Relaxed structures: RhCoP

One point defect at a time was put into RhCoP: Co vacancy; P-on-Co antisite. The perfect cell has 24 atoms. Its lattice was held, and the atoms relaxed.

A neutral Co vacancy in RhCoP (P4/nmm), 24-atom cell, relaxed in r2SCAN:
{"group": "I-4m2", "cell": {"a": 7.03, "c": 11.415}, "sites": [["Co", "2b", 0, 0, 0.5], ["Co", "4f", 0, 0.5, 0.501], ["Co", "8g", 0.2446, 0.2446, 0], ["P", "8i", 0, 0.245, 0.1182], ["P", "8i", 0, 0.2503, 0.6169], ["Rh", "8i", 0, 0.2388, 0.8144], ["Rh", "8i", 0, 0.254, 0.3168]]}

A neutral Co vacancy in RhCoP (P4/nmm), 24-atom cell, relaxed in PBEsol:
{"group": "I-4m2", "cell": {"a": 6.988, "c": 11.4}, "sites": [["Co", "2b", 0, 0, 0.5], ["Co", "4f", 0, 0.5, 0.0002], ["Co", "8g", 0.2447, 0.2447, 0], ["P", "8i", 0, 0.2433, 0.1185], ["P", "8i", 0, 0.2511, 0.6175], ["Rh", "8i", 0, 0.241, 0.8151], ["Rh", "8i", 0, 0.2526, 0.3169]]}

A neutral P-on-Co antisite in RhCoP (P4/nmm), 24-atom cell, relaxed in r2SCAN:
{"group": "I-4m2", "cell": {"a": 7.03, "c": 11.415}, "sites": [["Co", "2b", 0, 0, 0.5], ["Co", "4f", 0, 0.5, 0.5045], ["Co", "8g", 0.2296, 0.2296, 0], ["P", "2a", 0, 0, 0], ["P", "8i", 0, 0.252, 0.6155], ["P", "8i", 0, 0.2752, 0.1278], ["Rh", "8i", 0, 0.2418, 0.8111], ["Rh", "8i", 0, 0.25, 0.3191]]}

A neutral P-on-Co antisite in RhCoP (P4/nmm), 24-atom cell, relaxed in PBEsol:
{"group": "I-4m2", "cell": {"a": 6.988, "c": 11.4}, "sites": [["Co", "2b", 0, 0, 0.5], ["Co", "4f", 0, 0.5, 0.5043], ["Co", "8g", 0.2311, 0.2311, 0], ["P", "2a", 0, 0, 0], ["P", "8i", 0, 0.2519, 0.6165], ["P", "8i", 0, 0.2758, 0.128], ["Rh", "8i", 0, 0.2424, 0.8124], ["Rh", "8i", 0, 0.2476, 0.3189]]}
